Computed properties of Er3PbB (Pm-3m)

This crystal was derived from Tm3PbC (Pm-3m) by replacing C by B, then replacing Tm by Er.

PBEsol: plane-wave DFT (VASP), gave the structure
PET-OMat-S: machine-learned potential, relaxed for itself
r2SCAN: meta-GGA DFT (VASP), relaxed for itself

Computing times, on virtual CPUs of a shared Intel Xeon server
Method | k-points | One run
PBEsol (VASP) | 7×7×7 | 2.3 min on 8 CPUs
r2SCAN (VASP) | 7×7×7 | 10 min on 16 CPUs
PET-OMat-S | n/a | under 1 s on 1 CPU
One run is the wall time to compute the 5-atom cell from scratch, at fixed geometry with those k-points, plus any analysis of its bands, orbitals and charges, which differs between methods.

PBEsol: Without U the 4f levels lie too near the Fermi level. r2SCAN: Without U the 4f levels lie too near the Fermi level. The density of states is a broadened average over interpolated bands, and can be 20% or more from the value at the Fermi level itself. The spins were started parallel, and another order may lie lower.

The crystal is cubic (Pm-3m). Its primitive cell in POSCAR format:
Er3PbB
1.0
4.9607 0 0
0 4.9607 0
0 0 4.9607
B Er Pb
1 3 1
Direct
0.5 0.5 0.5
0 0.5 0.5
0.5 0 0.5
0.5 0.5 0
0 0 0

At 0 K, PET-OMat-S finds no imaginary vibration in a supercell of 40 atoms.

Property | Method and value
Formation energy (eV/atom) | PBEsol gives −0.375, PET-OMat-S gives −0.424, r2SCAN gives −0.754
Spin moment per atom (μB) | PBEsol gives 1.64, r2SCAN gives 1.79
Volume per atom (Å³) | PBEsol gives 24.41, PET-OMat-S gives 24.74, r2SCAN gives 24.63
Bulk modulus (GPa) | PET-OMat-S gives 65
Density of states at E_F (states/eV per atom) | PBEsol gives 3.39, r2SCAN gives 1.66

It has no band gap in PBEsol, and the states at the Fermi level are mainly Er f. All-electron PBEsol in the program FLEUR disagrees on the density of states at E_F, giving 9.73 states/eV per atom.